Relaxed structures: Fe5Pt3

One point defect at a time was put into Fe5Pt3: Fe vacancy (site 3 of 3); Fe-on-Pt antisite (next to 8 Fe and 4 Pt). The perfect cell has 32 atoms. Its lattice was held, and the atoms relaxed.

A neutral Fe vacancy (site 3 of 3) in Fe5Pt3 (Cmmm), 32-atom cell, spin-polarized, relaxed in r2SCAN:
{"group": "Fmm2", "cell": {"a": 7.718, "b": 14.78, "c": 15.226}, "sites": [["Fe", "4a", 0, 0, 0.1203], ["Fe", "4a", 0, 0, 0.38], ["Fe", "4a", 0, 0, 0.6177], ["Fe", "8b", 0.25, 0.25, 0.4962], ["Fe", "8c", 0, 0.2475, 0.8699], ["Fe", "8c", 0, 0.2496, 0.1299], ["Fe", "8d", 0.2463, 0, 0.7492], ["Fe", "16e", 0.2414, 0.1178, 0.8755], ["Fe", "16e", 0.2498, 0.1312, 0.6246], ["Pt", "8b", 0.25, 0.25, 0.2562], ["Pt", "8c", 0, 0.1167, 0.7487], ["Pt", "8c", 0, 0.1174, 0.2511], ["Pt", "8c", 0, 0.1303, 0.0008], ["Pt", "8c", 0, 0.1331, 0.4979], ["Pt", "8d", 0.2491, 0, 0.0029]]}

A neutral Fe vacancy (site 3 of 3) in Fe5Pt3 (Cmmm), 32-atom cell, spin-polarized, relaxed in PBEsol:
{"group": "Fmm2", "cell": {"a": 7.475, "b": 14.868, "c": 14.901}, "sites": [["Fe", "4a", 0, 0, 0.1221], ["Fe", "4a", 0, 0, 0.3765], ["Fe", "4a", 0, 0, 0.6206], ["Fe", "8b", 0.25, 0.25, 0.0007], ["Fe", "8c", 0, 0.2485, 0.8731], ["Fe", "8c", 0, 0.2497, 0.1258], ["Fe", "8d", 0.2444, 0, 0.7549], ["Fe", "16e", 0.2481, 0.1286, 0.8762], ["Fe", "16e", 0.2496, 0.1212, 0.1255], ["Pt", "8b", 0.25, 0.25, 0.248], ["Pt", "8c", 0, 0.1183, 0.751], ["Pt", "8c", 0, 0.1193, 0.2509], ["Pt", "8c", 0, 0.1298, 0.9997], ["Pt", "8c", 0, 0.13, 0.5003], ["Pt", "8d", 0.2462, 0, 0.9945]]}

A neutral Fe vacancy (site 3 of 3) in Fe5Pt3 (Cmmm), 32-atom cell, spin-polarized, relaxed in r2SCAN+rVV10:
{"group": "Fmm2", "cell": {"a": 7.689, "b": 14.727, "c": 15.169}, "sites": [["Fe", "4a", 0, 0, 0.1205], ["Fe", "4a", 0, 0, 0.38], ["Fe", "4a", 0, 0, 0.6177], ["Fe", "8b", 0.25, 0.25, 0.4966], ["Fe", "8c", 0, 0.2478, 0.87], ["Fe", "8c", 0, 0.2497, 0.1299], ["Fe", "8d", 0.2464, 0, 0.7497], ["Fe", "16e", 0.2416, 0.1188, 0.8755], ["Fe", "16e", 0.25, 0.1301, 0.6247], ["Pt", "8b", 0.25, 0.25, 0.2553], ["Pt", "8c", 0, 0.1165, 0.7491], ["Pt", "8c", 0, 0.1175, 0.2512], ["Pt", "8c", 0, 0.1303, 0.0006], ["Pt", "8c", 0, 0.1329, 0.4982], ["Pt", "8d", 0.2487, 0, 0.0019]]}

A neutral Fe-on-Pt antisite (next to 8 Fe and 4 Pt) in Fe5Pt3 (Cmmm), 32-atom cell, spin-polarized, relaxed in r2SCAN:
{"group": "Fmmm", "cell": {"a": 7.718, "b": 14.78, "c": 15.226}, "sites": [["Fe", "4a", 0, 0, 0], ["Fe", "8h", 0, 0.248, 0], ["Fe", "8i", 0, 0, 0.2506], ["Fe", "16j", 0.25, 0.25, 0.1293], ["Fe", "16m", 0, 0.1241, 0.1257], ["Fe", "16m", 0, 0.1259, 0.3756], ["Fe", "16n", 0.2487, 0, 0.1199], ["Pt", "4b", 0, 0, 0.5], ["Pt", "8c", 0, 0.25, 0.25], ["Pt", "16k", 0.25, 0.1182, 0.25], ["Pt", "16o", 0.2467, 0.1297, 0]]}

A neutral Fe-on-Pt antisite (next to 8 Fe and 4 Pt) in Fe5Pt3 (Cmmm), 32-atom cell, spin-polarized, relaxed in PBEsol:
{"group": "Fmmm", "cell": {"a": 7.475, "b": 14.868, "c": 14.901}, "sites": [["Fe", "4b", 0, 0, 0.5], ["Fe", "8h", 0, 0.2493, 0.5], ["Fe", "8i", 0, 0, 0.2477], ["Fe", "16j", 0.25, 0.25, 0.1256], ["Fe", "16m", 0, 0.1246, 0.3748], ["Fe", "16m", 0, 0.1261, 0.1238], ["Fe", "16n", 0.245, 0, 0.3776], ["Pt", "4a", 0, 0, 0], ["Pt", "8c", 0, 0.25, 0.25], ["Pt", "16k", 0.25, 0.1198, 0.25], ["Pt", "16o", 0.246, 0.128, 0.5]]}

A neutral Fe-on-Pt antisite (next to 8 Fe and 4 Pt) in Fe5Pt3 (Cmmm), 32-atom cell, spin-polarized, relaxed in r2SCAN+rVV10:
{"group": "Fmmm", "cell": {"a": 7.689, "b": 14.727, "c": 15.169}, "sites": [["Fe", "4b", 0, 0, 0.5], ["Fe", "8h", 0, 0.248, 0.5], ["Fe", "8i", 0, 0, 0.2497], ["Fe", "16j", 0.25, 0.25, 0.1291], ["Fe", "16m", 0, 0.1234, 0.3744], ["Fe", "16m", 0, 0.1256, 0.1246], ["Fe", "16n", 0.2499, 0, 0.3796], ["Pt", "4a", 0, 0, 0], ["Pt", "8c", 0, 0.25, 0.25], ["Pt", "16k", 0.25, 0.1184, 0.25], ["Pt", "16o", 0.2468, 0.1295, 0.5]]}
